Triclinic Hf3ZrO4S2Te2 from first principles

This crystal was built from Zr2O2STe (P21; itself made from HfOS by substitution) by replacing 75% of the Zr by Hf in an ordered pattern.

How was it computed?
Structure relaxed by LDA in the program VASP. Also run on that structure: r2SCAN (VASP). Relaxed separately: the machine-learned potential MACE-MPA-0.

Computing times, on virtual CPUs of a shared server
Method | k-points | One run
LDA (VASP) | 5×5×5 | 3.9 min on 2 CPUs
r2SCAN (VASP) | 5×5×5 | 5.1 min on 6 CPUs
MACE-MPA-0 | n/a | under 1 s on 1 CPU
One run is the wall time to compute the 12-atom cell from scratch, at fixed geometry with those k-points, plus any analysis of its bands, orbitals and charges, which differs between methods.

Spin-orbit coupling is left out of the properties listed below, though the crystal holds Te. The formation energy's elemental references include the S8 molecule. In LDA, the conduction edge lies off the points of symmetry and was only roughly located, which at times puts the electron mass 10% or more off.

Where are the atoms?
The crystal is triclinic, P1 (No. 1), with a = 5.753 Å, b = 5.759 Å, c = 5.826 Å, α = 89.9°, β = 88.3°, γ = 89.9°. Its sites are O (0.091, 0.602, 0.667), (0.399, 0.396, 0.133), (0.907, 0.094, 0.336), (0.604, 0.896, 0.864); S (0.083, 0.090, 0.835), (0.916, 0.590, 0.164); Zr (0.157, 0.342, 0.417); Hf (0.686, 0.175, 0.075), (0.842, 0.843, 0.586), (0.315, 0.676, 0.925); Te (0.397, 0.897, 0.359), (0.604, 0.398, 0.640).

What does the calculation predict?
Property | Method and value
Band gap (eV) | LDA gives 1.59, r2SCAN gives 2.05
Formation energy (eV/atom) | LDA gives −2.512, MACE-MPA-0 gives −2.305
Volume per atom (Å³) | LDA gives 16.08, MACE-MPA-0 gives 16.78
Bulk modulus (GPa) | MACE-MPA-0 gives 113
Harmonic-mean electron mass (m_e) | LDA gives 0.712
Harmonic-mean hole mass (m_e) | LDA gives 0.55

In LDA the gap is indirect; the conduction edge is mainly Zr d and Hf d.

What is known of its stability?
At 0 K, MACE-MPA-0 finds no imaginary vibration at the zone centre.